Relaxed structures: InGaSeTe

In a sheet of InGaSeTe, one In atom in 9 was replaced by Mg, Cd or Pb. All runs used one cell of 36 atoms, in which the atoms and the in-plane lattice relaxed.

A sheet of InGaSeTe, relaxed in r2SCAN:
36
Lattice="12.1588 0 0 -6.0794 10.5298 0 0 0 18.2661" pbc="T T F"
Se 2.026 1.17 6.544
Se 6.079 1.17 6.544
Se 10.132 1.17 6.544
Se 0 4.68 6.544
Se 4.053 4.68 6.544
Se 8.106 4.68 6.544
Se -2.026 8.19 6.544
Se 2.026 8.19 6.544
Se 6.079 8.19 6.544
Ga 0 2.34 7.584
Ga 4.053 2.34 7.584
Ga 8.106 2.34 7.584
Ga -2.026 5.85 7.584
Ga 2.026 5.85 7.584
Ga 6.079 5.85 7.584
Ga -4.053 9.36 7.584
Ga 0 9.36 7.584
Ga 4.053 9.36 7.584
In 0 2.34 10.201
In 4.053 2.34 10.201
In 8.106 2.34 10.201
In -2.026 5.85 10.201
In 2.026 5.85 10.201
In 6.079 5.85 10.201
In -4.053 9.36 10.201
In 0 9.36 10.201
In 4.053 9.36 10.201
Te 2.026 1.17 11.718
Te 6.079 1.17 11.718
Te 10.132 1.17 11.718
Te 0 4.68 11.718
Te 4.053 4.68 11.718
Te 8.106 4.68 11.718
Te -2.026 8.19 11.718
Te 2.026 8.19 11.718
Te 6.079 8.19 11.718

A sheet of InGaSeTe, relaxed in r2SCAN+rVV10:
36
Lattice="12.0721 0 0 -6.0361 10.4547 0 0 0 18.2661" pbc="T T F"
Se 2.012 1.162 6.539
Se 6.036 1.162 6.539
Se 10.06 1.162 6.539
Se 0 4.647 6.539
Se 4.024 4.647 6.539
Se 8.048 4.647 6.539
Se -2.012 8.131 6.539
Se 2.012 8.131 6.539
Se 6.036 8.131 6.539
Ga 0 2.323 7.588
Ga 4.024 2.323 7.588
Ga 8.048 2.323 7.588
Ga -2.012 5.808 7.588
Ga 2.012 5.808 7.588
Ga 6.036 5.808 7.588
Ga -4.024 9.293 7.588
Ga 0 9.293 7.588
Ga 4.024 9.293 7.588
In 0 2.323 10.195
In 4.024 2.323 10.195
In 8.048 2.323 10.195
In -2.012 5.808 10.195
In 2.012 5.808 10.195
In 6.036 5.808 10.195
In -4.024 9.293 10.195
In 0 9.293 10.195
In 4.024 9.293 10.195
Te 2.012 1.162 11.724
Te 6.036 1.162 11.724
Te 10.06 1.162 11.724
Te 0 4.647 11.724
Te 4.024 4.647 11.724
Te 8.048 4.647 11.724
Te -2.012 8.131 11.724
Te 2.012 8.131 11.724
Te 6.036 8.131 11.724

Mg substituting for In in a sheet of InGaSeTe, 1 in 9, relaxed in r2SCAN:
36
Lattice="12.0245 0 0 -6.0122 10.4135 0 0 0 18.2661" pbc="T T F"
Se 2.02 1.148 6.469
Se 10.005 1.148 6.469
Se 6.012 1.16 6.533
Se 0 4.646 6.469
Se 3.998 4.622 6.534
Se 8.027 4.622 6.534
Se -2.007 8.098 6.533
Se 2.007 8.098 6.533
Se 6.012 8.111 6.534
Ga 3.973 2.283 7.554
Ga 8.052 2.283 7.554
Ga -1.959 5.77 7.554
Ga 1.959 5.77 7.554
Ga 6.012 5.785 7.556
Ga -3.999 9.303 7.554
Ga 0 9.256 7.558
Ga 3.999 9.303 7.554
Ga 0 2.314 7.732
In 3.949 2.291 10.177
In 8.075 2.291 10.177
In -1.955 5.746 10.177
In 1.955 5.746 10.177
In 6.012 5.785 10.164
In -4.018 9.319 10.177
In 0 9.256 10.17
In 4.018 9.319 10.177
Mg 0 2.314 10.382
Te 6.012 1.171 11.717
Te 4.006 4.627 11.73
Te 8.018 4.627 11.73
Te -2.016 8.092 11.717
Te 2.016 8.092 11.717
Te 6.012 8.102 11.73
Te 2.015 1.151 11.84
Te 10.009 1.151 11.84
Te 0 4.641 11.84

Mg substituting for In in a sheet of InGaSeTe, 1 in 9, relaxed in PBEsol:
36
Lattice="11.8862 0 0 -5.9431 10.2938 0 0 0 18.2661" pbc="T T F"
Se 1.988 1.14 6.446
Se 9.899 1.14 6.446
Se 0 4.583 6.446
Se 5.943 1.151 6.525
Se 3.951 4.568 6.522
Se 7.936 4.568 6.522
Se -1.987 8.003 6.525
Se 1.987 8.003 6.525
Se 5.943 8.019 6.522
Ga 3.92 2.257 7.564
Ga 7.966 2.257 7.564
Ga -1.934 5.697 7.564
Ga 1.934 5.697 7.564
Ga 5.943 5.719 7.567
Ga -3.957 9.202 7.564
Ga 0 9.15 7.569
Ga 3.957 9.202 7.564
Ga 0 2.288 7.725
In 3.888 2.26 10.172
In 7.998 2.26 10.172
In -1.921 5.668 10.172
In 1.921 5.668 10.172
In 5.943 5.719 10.158
In -3.976 9.228 10.172
In 0 9.15 10.164
In 3.976 9.228 10.172
Mg 0 2.288 10.364
Te 5.943 1.164 11.718
Te 3.959 4.573 11.737
Te 7.927 4.573 11.737
Te -1.999 7.996 11.718
Te 1.999 7.996 11.718
Te 5.943 8.009 11.737
Te 1.988 1.14 11.871
Te 9.898 1.14 11.871
Te 0 4.583 11.871

Mg substituting for In in a sheet of InGaSeTe, 1 in 9, relaxed in r2SCAN+rVV10:
36
Lattice="11.9387 0 0 -5.9693 10.3392 0 0 0 18.2661" pbc="T T F"
Se 2 1.143 6.463
Se 9.939 1.143 6.463
Se 5.969 1.154 6.529
Se 0 4.607 6.463
Se 3.969 4.589 6.529
Se 7.97 4.589 6.529
Se -1.994 8.039 6.529
Se 1.994 8.039 6.529
Se 5.969 8.054 6.529
Ga 3.942 2.267 7.559
Ga 7.996 2.267 7.559
Ga -1.945 5.727 7.559
Ga 1.945 5.727 7.559
Ga 5.969 5.744 7.56
Ga -3.972 9.238 7.559
Ga 0 9.19 7.561
Ga 3.972 9.238 7.559
Ga 0 2.298 7.735
In 3.917 2.274 10.172
In 8.022 2.274 10.172
In -1.937 5.701 10.172
In 1.937 5.701 10.172
In 5.969 5.744 10.158
In 0 9.19 10.163
In -3.99 9.257 10.172
In 3.99 9.257 10.172
Mg 0 2.298 10.377
Te 5.969 1.163 11.719
Te 3.978 4.594 11.734
Te 7.96 4.594 11.734
Te -2.002 8.034 11.719
Te 2.002 8.034 11.719
Te 5.969 8.043 11.734
Te 1.999 1.143 11.851
Te 9.939 1.143 11.851
Te 0 4.606 11.851

Cd substituting for In in a sheet of InGaSeTe, 1 in 9, relaxed in r2SCAN:
36
Lattice="12.0284 0 0 -6.0142 10.4169 0 0 0 18.2661" pbc="T T F"
Se 2.019 1.149 6.468
Se 10.009 1.149 6.468
Se 6.014 1.16 6.542
Se 0 4.646 6.468
Se 4 4.624 6.54
Se 8.028 4.624 6.54
Se -2.007 8.101 6.542
Se 2.007 8.101 6.542
Se 6.014 8.113 6.54
Ga 0 2.315 7.638
Ga 3.978 2.29 7.568
Ga 8.05 2.29 7.568
Ga -1.967 5.772 7.568
Ga 1.967 5.772 7.568
Ga 6.014 5.787 7.57
Ga -4.004 9.299 7.568
Ga 0 9.259 7.575
Ga 4.004 9.299 7.568
Cd 0 2.315 10.191
In 3.949 2.289 10.19
In 8.08 2.289 10.19
In -1.952 5.747 10.19
In 1.952 5.747 10.19
In 6.014 5.787 10.177
In -4.018 9.325 10.19
In 0 9.259 10.188
In 4.018 9.325 10.19
Te 6.014 1.171 11.729
Te 4.005 4.627 11.732
Te 8.023 4.627 11.732
Te -2.017 8.095 11.729
Te 2.017 8.095 11.729
Te 6.014 8.107 11.732
Te 2.001 1.16 11.832
Te 10.028 1.16 11.832
Te 0 4.625 11.832

Cd substituting for In in a sheet of InGaSeTe, 1 in 9, relaxed in PBEsol:
36
Lattice="11.8945 0 0 -5.9472 10.3009 0 0 0 18.2661" pbc="T T F"
Se 1.988 1.141 6.457
Se 5.947 1.148 6.529
Se 9.906 1.141 6.457
Se 0 4.585 6.457
Se 3.955 4.573 6.527
Se 7.939 4.573 6.527
Se -1.986 8.01 6.529
Se 1.986 8.01 6.529
Se 5.947 8.023 6.527
Ga 3.931 2.264 7.576
Ga 7.963 2.264 7.576
Ga -1.944 5.706 7.576
Ga 1.944 5.706 7.576
Ga 5.947 5.723 7.579
Ga -3.96 9.198 7.576
Ga 0 9.156 7.585
Ga 3.96 9.198 7.576
Ga 0 2.289 7.659
Cd 0 2.289 10.195
In 3.9 2.261 10.182
In 7.994 2.261 10.182
In -1.926 5.681 10.182
In 1.926 5.681 10.182
In 5.947 5.723 10.171
In -3.973 9.227 10.182
In 0 9.156 10.184
In 3.973 9.227 10.182
Te 5.947 1.162 11.737
Te 3.959 4.575 11.739
Te 7.936 4.575 11.739
Te -1.998 8.003 11.737
Te 1.998 8.003 11.737
Te 5.947 8.019 11.739
Te 1.971 1.151 11.843
Te 9.923 1.151 11.843
Te 0 4.565 11.843

Cd substituting for In in a sheet of InGaSeTe, 1 in 9, relaxed in r2SCAN+rVV10:
36
Lattice="11.9417 0 0 -5.9708 10.3418 0 0 0 18.2661" pbc="T T F"
Se 2.001 1.143 6.462
Se 9.941 1.143 6.462
Se 5.971 1.153 6.538
Se 0 4.608 6.462
Se 3.972 4.591 6.536
Se 7.97 4.591 6.536
Se -1.994 8.042 6.538
Se 1.994 8.042 6.538
Se 5.971 8.054 6.536
Ga 0 2.298 7.639
Ga 3.947 2.274 7.573
Ga 7.994 2.274 7.573
Ga -1.953 5.729 7.573
Ga 1.953 5.729 7.573
Ga 5.971 5.745 7.574
Ga -3.976 9.233 7.573
Ga 0 9.193 7.579
Ga 3.976 9.233 7.573
Cd 0 2.298 10.182
In 3.916 2.271 10.186
In 8.026 2.271 10.186
In -1.935 5.703 10.186
In 1.935 5.703 10.186
In 5.971 5.745 10.171
In 0 9.193 10.182
In -3.99 9.262 10.186
In 3.99 9.262 10.186
Te 5.971 1.164 11.731
Te 3.976 4.594 11.736
Te 7.966 4.594 11.736
Te -2.003 8.036 11.731
Te 2.003 8.036 11.731
Te 5.971 8.049 11.736
Te 1.982 1.154 11.841
Te 9.96 1.154 11.841
Te 0 4.587 11.841

Pb substituting for In in a sheet of InGaSeTe, 1 in 9, spin-polarized, relaxed in r2SCAN:
36
Lattice="12.22 0 0 -6.11 10.5829 0 0 0 18.2661" pbc="T T F"
Se 2.159 1.105 6.504
Se 10.061 1.105 6.504
Se 0 4.844 6.504
Se 6.11 1.175 6.571
Se 4.074 4.704 6.575
Se 8.146 4.704 6.575
Se -2.036 8.232 6.571
Se 2.036 8.232 6.571
Se 6.11 8.23 6.575
Ga 0 2.352 7.196
Ga 4.097 2.344 7.591
Ga 8.123 2.344 7.591
Ga -2.042 5.904 7.591
Ga 2.042 5.904 7.591
Ga 6.11 5.879 7.6
Ga -4.055 9.39 7.591
Ga 0 9.407 7.605
Ga 4.055 9.39 7.591
Pb 0 2.352 10.094
In 4.078 2.35 10.216
In 8.142 2.35 10.216
In -2.038 5.884 10.216
In 2.038 5.884 10.216
In 6.11 5.879 10.219
In -4.07 9.404 10.216
In 0 9.407 10.226
In 4.07 9.404 10.216
Te 6.11 1.176 11.736
Te 4.07 4.702 11.727
Te 8.15 4.702 11.727
Te -2.036 8.231 11.736
Te 2.036 8.231 11.736
Te 6.11 8.235 11.727
Te 2.057 1.164 11.766
Te 10.163 1.164 11.766
Te 0 4.727 11.766

Pb substituting for In in a sheet of InGaSeTe, 1 in 9, spin-polarized, relaxed in PBEsol:
36
Lattice="12.0987 0 0 -6.0493 10.4778 0 0 0 18.2661" pbc="T T F"
Se 2.123 1.103 6.516
Se 9.975 1.103 6.516
Se 0 4.78 6.516
Se 6.049 1.162 6.556
Se 4.037 4.659 6.56
Se 8.061 4.659 6.56
Se 6.049 8.144 6.56
Se -2.014 8.151 6.556
Se 2.014 8.151 6.556
Ga 0 2.328 7.21
Ga 4.062 2.33 7.6
Ga 8.037 2.33 7.6
Ga -2.033 5.845 7.6
Ga 2.033 5.845 7.6
Ga 6.049 5.821 7.609
Ga -4.02 9.287 7.6
Ga 0 9.314 7.61
Ga 4.02 9.287 7.6
Pb 0 2.328 10.065
In 4.047 2.332 10.209
In 8.052 2.332 10.209
In -2.026 5.831 10.209
In 2.026 5.831 10.209
In 6.049 5.821 10.217
In -4.029 9.3 10.209
In 0 9.314 10.217
In 4.029 9.3 10.209
Te 4.03 4.655 11.743
Te 8.068 4.655 11.743
Te 6.049 8.152 11.743
Te 2.029 1.157 11.751
Te 6.049 1.16 11.751
Te 10.069 1.157 11.751
Te 0 4.672 11.751
Te -2.013 8.151 11.751
Te 2.013 8.151 11.751

Pb substituting for In in a sheet of InGaSeTe, 1 in 9, spin-polarized, relaxed in r2SCAN+rVV10:
36
Lattice="12.1296 0 0 -6.0648 10.5045 0 0 0 18.2661" pbc="T T F"
Se 2.141 1.098 6.498
Se 9.989 1.098 6.498
Se 0 4.807 6.498
Se 6.065 1.166 6.566
Se 4.043 4.669 6.57
Se 8.086 4.669 6.57
Se -2.021 8.171 6.566
Se 2.021 8.171 6.566
Se 6.065 8.17 6.57
Ga 0 2.334 7.214
Ga 4.064 2.326 7.595
Ga 8.066 2.326 7.595
Ga 6.065 5.836 7.604
Ga -2.025 5.858 7.595
Ga 2.025 5.858 7.595
Ga -4.026 9.323 7.595
Ga 0 9.337 7.608
Ga 4.026 9.323 7.595
Pb 0 2.334 10.091
In 4.047 2.332 10.21
In 8.083 2.332 10.21
In -2.021 5.84 10.21
In 2.021 5.84 10.21
In 6.065 5.836 10.212
In -4.039 9.336 10.21
In 0 9.337 10.218
In 4.039 9.336 10.21
Te 6.065 1.167 11.742
Te 4.04 4.667 11.731
Te 8.09 4.667 11.731
Te -2.021 8.17 11.742
Te 2.021 8.17 11.742
Te 6.065 8.174 11.731
Te 2.041 1.156 11.772
Te 10.088 1.156 11.772
Te 0 4.692 11.772
